Relaxed structures: Au2PbPSb

In Au2PbPSb, every Sb atom was replaced by As or Bi. Each began in the structure of Au2PbPSb, and the atoms and the lattice relaxed within its symmetry.

Au2PbPAs (Amm2), held on the lattice of Au2PbPSb, relaxed in PBE (Quantum ESPRESSO):
{"group": "Amm2", "cell": {"a": 12.103, "b": 3.609, "c": 12.185}, "sites": [["As", "4c", 0.2103, 0, 0.7999], ["Au", "2a", 0, 0, 0.7758], ["Au", "2b", 0.5, 0, 0.2194], ["Au", "4c", 0.2595, 0, 0.0052], ["P", "4c", 0.3022, 0, 0.1986], ["Pb", "2a", 0, 0, 0.5263], ["Pb", "2b", 0.5, 0, 0.4711]]}
